Crystal record: Mg2ZnCdO4 (P-1)

This crystal was modelled from Mg2ZnGeO4 (C2/m; itself made from MgZnO2 by substitution) by replacing Ge by Cd, then rearranging the Mg and Zn atoms into a pattern of space group P-1.

How was it computed?
The geometry is from r2SCAN (VASP, 520 eV cutoff) under symmetry constraints. Single-point runs followed with the hybrid HSE06 (VASP). Values from PBEsol (GPAW) follow a separate relaxation.

Computing times, on virtual CPUs of a shared Intel Xeon server
Method | k-points | One run
r2SCAN (VASP) | 6×5×5 | not given
PBEsol (GPAW) | 6×5×5 | 8.9 min on 8 CPUs
SCAN (VASP) | 6×5×5 | not given
HSE06 (VASP) | 3×3×3 | not given
One run is the wall time to compute the 16-atom cell from scratch, at fixed geometry with those k-points, plus any analysis of its bands, orbitals and charges, which differs between methods.

Optical values are for the mean permittivity over polarisations, from direct transitions, broadened by 0.1 eV or more, and lack excitons, local fields and phonons. They have a k-mesh of their own (8×8×8), which can leave them a few per cent off. For HSE06 they come from the transitions of r2SCAN, all moved by the difference between the direct gaps, which can jump by a few tenths of an eV where that gap changes its k-point or its bands. The onset of absorption is not the band gap. In tests on known crystals, it was typically 23% too low in PBEsol and 8% too low in r2SCAN, but 9% too high with the hybrid HSE06.

Where are the atoms?
The crystal is triclinic (P-1). Its primitive cell in POSCAR format:
Mg2ZnCdO4
1.0
-5.1164 1.5327 0.0015
-0.0001 6.1302 0.0002
0.9407 -3.0653 -5.3226
O Mg Zn Cd
8 4 2 2
Direct
0.751 0.6209 0.1121
0.7472 0.1133 0.1062
0.249 0.3791 0.8879
0.2528 0.8867 0.8938
0.7233 0.1365 0.6391
0.7276 0.6438 0.6474
0.2767 0.8635 0.3609
0.2724 0.3562 0.3526
0.5027 0.9965 0.245
0.4973 0.0035 0.755
0.9955 0.2511 0.9995
0.0045 0.7489 0.0005
0.5014 0.4972 0.2451
0.4986 0.5028 0.7549
0.0043 0.7484 0.5017
0.9957 0.2516 0.4983

What does the calculation predict?
Property | r2SCAN | HSE06 | PBEsol
Band gap (eV) | 2.13 | 3.09 | 1.46
Formation energy (eV/atom) | −2.161 | n/a | −1.942
Volume per atom (Å³) | 10.43 | n/a | 10.40
Onset of strong absorption (10 per μm), in eV | 3.75 | 4.45 | 3.23

In r2SCAN the gap is indirect; the valence edge is mainly O p; the conduction edge is mainly O s, Cd s and Zn s.

What is known of its stability?
At 0 K, the machine-learned potential SevenNet-0 finds no imaginary vibration in a supercell of 32 atoms. In r2SCAN another ordering, of space group C2/m, lies 4 meV/atom lower.